Computed properties of La4Pd3O10 (I4/mmm)

This crystal was derived from La4Ni3O10 (I4/mmm) by replacing Ni by Pd.

VASP relaxed the cell in PBEsol, with PBE PAW potentials (O, Pd, La), a 520 eV cutoff, Gaussian smearing of 0.1 eV. A copy was also relaxed with the machine-learned potential SevenNet-l3i5.

Computing times, on virtual CPUs of a shared server
Method | k-points | One run
PBEsol (VASP) | 8×8×8 | 2.6 min on 16 CPUs
SevenNet-l3i5 | n/a | 1.2 s on 1 CPU
One run is the wall time to compute the 17-atom cell from scratch, at fixed geometry with those k-points, plus any analysis of its bands, orbitals and charges, which differs between methods.

A machine-learned potential finds that this structure, once disturbed, distorts and gains at least 84 meV per atom. The density of states is a broadened average over interpolated bands, and can be 20% or more from the value at the Fermi level itself. The orbitals' densities at the program's own Fermi level add up to more than the PBEsol density of states. Two such values in three are over 10% too low, and some by half.

Tetragonal, I4/mmm (No. 139), with a = 3.996 Å, c = 28.078 Å
O 4e (0, 0, 0.2219), 8g (0, 1/2, 0.1402), 4e (0, 0, 0.0734), 4c (0, 1/2, 0)
Pd 4e (0, 0, 0.1453), 2a (0, 0, 0)
La 4e (0, 0, 0.3020), 4e (0, 0, 0.4325)

Method | Formation energy (eV/atom) | Volume per atom (Å³) | Density of states within 0.4 eV of E_F (states/eV per atom)
PBEsol | −2.150 | 13.19 | 0.16
SevenNet-l3i5 | n/a | 13.97 | n/a

It has no band gap in PBEsol, and the states at the Fermi level are mainly Pd d and O p.

At 0 K, SevenNet-l3i5 finds it unstable, with imaginary vibration at the zone centre (down to 216i cm⁻¹).